Tetragonal HfTi4ZrN6 from first principles

HfTi4ZrN6 was built from HfTi4NbN6 (P4/mmm; itself made from TiN by substitution) by replacing Nb by Zr.

Structure relaxed by r2SCAN in our DFT code. Relaxed separately: PBEsol (our DFT code).

Computing times, on virtual CPUs of a shared AMD EPYC server
Method | k-points | One run
r2SCAN (our DFT code) | 11×11×3 | 52 s on 1 CPU
r2SCAN (VASP) | 11×11×3 | not given
PBEsol (our DFT code) | 11×11×3 | 34 s on 1 CPU
mBEEF (VASP) | 11×11×3 | not given
r2SCAN+SOC (our DFT code) | 11×11×3 | 3.1 min on 2 CPUs
HSE06 (our DFT code) | 10×10×3 | 65 s on 6 CPUs
HISS (our DFT code) | 10×10×3 | 59 s on 6 CPUs
One run is the wall time to compute the 12-atom cell from scratch, at fixed geometry with those k-points, plus any analysis of its bands, orbitals and charges, which differs between methods.

The resistivity is only the part that phonons cause in a perfect, ordered crystal, by the Boltzmann equation with harmonic phonons and no thermal expansion. In tests, half of 74 compounds measured 1.1 to 2 times r2SCAN's value, or 1.2 to 2.1 times PBEsol's, in part from their defects. A quarter measured more, carbides often several times as much, and a few about a third less than was computed. Spin-orbit coupling is left out, and can matter with Hf: in tests with Ta, W, Re, Ir and Pt, leaving it out put the resistivity 4 to 36% low. The mean over directions is the inverse of the mean conductivity, and is near a polycrystal's value.

Formation energy (eV/atom): r2SCAN gives −1.900, PBEsol gives −1.873
Volume per atom (Å³): r2SCAN gives 10.42, PBEsol gives 10.21
Resistivity from phonons at 300 K (mean over directions), in μΩ cm: PBEsol gives 24.5
Bulk modulus (GPa): PBEsol gives 279

It has no band gap in r2SCAN, and the states at the Fermi level are mainly Ti d. It has none in HSE06 or HISS either.

At 0 K, PBEsol finds no imaginary vibration in a supercell of 384 atoms.

data_HfTi4ZrN6
_symmetry_space_group_name_H-M 'P4/mmm'
_symmetry_Int_Tables_number 123
_cell_length_a 3.089
_cell_length_b 3.089
_cell_length_c 13.097
_cell_angle_alpha 90
_cell_angle_beta 90
_cell_angle_gamma 90
loop_
_atom_site_label
_atom_site_fract_x
_atom_site_fract_y
_atom_site_fract_z
N1 0 0 0.1675
N2 0.5 0.5 0
N3 0.5 0.5 0.3303
N4 0 0 0.5
Ti1 0 0 0.3251
Ti2 0.5 0.5 0.1743
Zr1 0.5 0.5 0.5
Hf1 0 0 0